Relaxed structures: SnAs2Se4

In SnAs2Se4, every As atom was replaced by Sc, In or Bi. Each began in the structure of SnAs2Se4, and the atoms and the lattice relaxed within its symmetry.

SnAs2Se4 (I-4m2), unstable to distortion according to a learned potential, relaxed in r2SCAN (VASP):
{"group": "I-4m2", "cell": {"a": 5.567, "c": 11.027}, "sites": [["As", "2b", 0, 0, 0.5], ["As", "2d", 0, 0.5, 0.75], ["Se", "4e", 0, 0, 0.2589], ["Se", "4f", 0, 0.5, 0.5068], ["Sn", "2a", 0, 0, 0]]}

SnAs2Se4 (I-4m2), unstable to distortion according to a learned potential, relaxed in PBEsol (VASP):
{"group": "I-4m2", "cell": {"a": 5.522, "c": 10.959}, "sites": [["As", "2b", 0, 0, 0.5], ["As", "2d", 0, 0.5, 0.75], ["Se", "4e", 0, 0, 0.2594], ["Se", "4f", 0, 0.5, 0.5058], ["Sn", "2a", 0, 0, 0]]}

SnSc2Se4 (I-4m2), relaxed in PBEsol (VASP):
{"group": "I-4m2", "cell": {"a": 5.569, "c": 11.076}, "sites": [["Sc", "2b", 0, 0, 0.5], ["Sc", "2d", 0, 0.5, 0.75], ["Se", "4e", 0, 0, 0.2635], ["Se", "4f", 0, 0.5, 0.5085], ["Sn", "2a", 0, 0, 0]]}

SnIn2Se4 (I-4m2), unstable to distortion according to a learned potential, relaxed in r2SCAN (VASP):
{"group": "I-4m2", "cell": {"a": 5.783, "c": 11.036}, "sites": [["In", "2b", 0, 0, 0.5], ["In", "2d", 0, 0.5, 0.75], ["Se", "4e", 0, 0, 0.2565], ["Se", "4f", 0, 0.5, 0.5072], ["Sn", "2a", 0, 0, 0]]}

SnIn2Se4 (I-4m2), unstable to distortion according to a learned potential, relaxed in PBEsol (VASP):
{"group": "I-4m2", "cell": {"a": 5.711, "c": 10.995}, "sites": [["In", "2b", 0, 0, 0.5], ["In", "2d", 0, 0.5, 0.75], ["Se", "4e", 0, 0, 0.2543], ["Se", "4f", 0, 0.5, 0.5037], ["Sn", "2a", 0, 0, 0]]}

SnBi2Se4 (I-4m2), unstable to distortion according to a learned potential, relaxed in r2SCAN (VASP):
{"group": "I-4m2", "cell": {"a": 5.914, "c": 11.734}, "sites": [["Bi", "2b", 0, 0, 0.5], ["Bi", "2d", 0, 0.5, 0.75], ["Se", "4e", 0, 0, 0.2515], ["Se", "4f", 0, 0.5, 0.0002], ["Sn", "2a", 0, 0, 0]]}

SnBi2Se4 (I-4m2), unstable to distortion according to a learned potential, relaxed in PBEsol (VASP):
{"group": "I-4m2", "cell": {"a": 5.862, "c": 11.602}, "sites": [["Bi", "2b", 0, 0, 0.5], ["Bi", "2d", 0, 0.5, 0.75], ["Se", "4e", 0, 0, 0.2503], ["Se", "4f", 0, 0.5, 0.0027], ["Sn", "2a", 0, 0, 0]]}

SnIn2Se4 (I-4m2), held on the lattice of SnAs2Se4, relaxed in r2SCAN (VASP):
{"group": "I-4m2", "cell": {"a": 5.567, "c": 11.027}, "sites": [["In", "2b", 0, 0, 0.5], ["In", "2d", 0, 0.5, 0.75], ["Se", "4e", 0, 0, 0.2543], ["Se", "4f", 0, 0.5, 0.5014], ["Sn", "2a", 0, 0, 0]]}

SnIn2Se4 (I-4m2), held on the lattice of SnAs2Se4, relaxed in PBEsol (VASP):
{"group": "I-4m2", "cell": {"a": 5.522, "c": 10.959}, "sites": [["In", "2b", 0, 0, 0.5], ["In", "2d", 0, 0.5, 0.75], ["Se", "4e", 0, 0, 0.2534], ["Se", "4f", 0, 0.5, 0.0017], ["Sn", "2a", 0, 0, 0]]}
